Relaxed structures: In2TeSe

In In2TeSe, a fraction x of the Te atoms was replaced by S. Every composition used one cell of 8 atoms with 2 of these sites, and the atoms and the lattice relaxed.

In2TeSe (Cm), relaxed in PBE+D3(BJ):
{"group": "Cm", "cell": {"a": 17.326, "b": 4.184, "c": 7.238, "beta": 98.82}, "sites": [["In", "2a", 0.0019, 0.5, 0.5092], ["In", "2a", 0.0035, 0, 0.9874], ["In", "2a", 0.1641, 0.5, 0.568], ["In", "2a", 0.1673, 0, 0.0478], ["Se", "2a", 0.2402, 0.5, 0.9172], ["Se", "2a", 0.4285, 0, 0.8075], ["Te", "2a", 0.2475, 0, 0.4227], ["Te", "2a", 0.4201, 0.5, 0.2979]]}
